CuAlSeTe (P3m1)

CuAlSeTe was built from AuGaSeTe (P3m1; itself made from CdTe by substitution) by replacing Au by Cu, then replacing Ga by Al.

The geometry is from PBEsol (VASP, 500 eV cutoff) under symmetry constraints. Single-point runs followed with the hybrid HSE06 (VASP). Values from the machine-learned potential PET-OMAD-S+D3(BJ) and LAK (VASP) follow a separate relaxation.

Computing times, on virtual CPUs of a shared server
Method | k-points | One run
PBEsol (VASP) | 8×8×4 | 33 s on 1 CPU
LAK (VASP) | 8×8×4 | 3.6 min on 2 CPUs
HSE06 (VASP) | 5×5×3 | 5.3 min on 2 CPUs
PET-OMAD-S+D3(BJ) | n/a | under 1 s on 1 CPU
One run is the wall time to compute the 4-atom cell from scratch, at fixed geometry with those k-points, plus any analysis of its bands, orbitals and charges, which differs between methods.

Spin-orbit coupling is left out of the properties listed below, though the crystal holds Te. In PBEsol, the conduction edge lies off the points of symmetry and was only roughly located, which at times puts the electron mass 10% or more off.

Property | PBEsol | HSE06 | PET-OMAD-S+D3(BJ) | LAK
Band gap (eV) | 0.42 | 1.29 | n/a | 0.70
Formation energy (eV/atom) | −0.357 | n/a | −0.274 | −0.486
Volume per atom (Å³) | 24.16 | n/a | 23.16 | 25.99
Bulk modulus (GPa) | 59 | n/a | 63 | n/a
Harmonic-mean electron mass (m_e) | 0.325 | n/a | n/a | 0.345
Harmonic-mean hole mass (m_e) | 0.26 | n/a | n/a | 0.50
Shear modulus (GPa) | 22 | n/a | 19 | n/a
Debye temperature from elasticity (K) | 241 | n/a | 224 | n/a
Highest TO phonon at Γ (cm⁻¹) | 424 | n/a | 430 | n/a

In PBEsol the gap is indirect; the valence edge is mainly Cu d and Se p. Local-orbital PBEsol in the program CP2K has no result, as it failed a test of convergence.

At 0 K, PBEsol finds no imaginary vibration at the zone centre.

The crystal is trigonal (P3m1). Its primitive cell in extended XYZ format, in Å:
4
Lattice="4.0785 0 0 -2.0392 3.5321 0 0 0 6.7085" pbc="T T T"
Al 2.039 1.177 3.655
Se 2.039 1.177 5.982
Te 0 2.355 2.378
Cu 0 2.355 6.433

Al has 1 Se at 2.33 and 3 Te at 2.68 Å; Cu has 3 Se at 2.40 and 1 Te at 2.65 Å.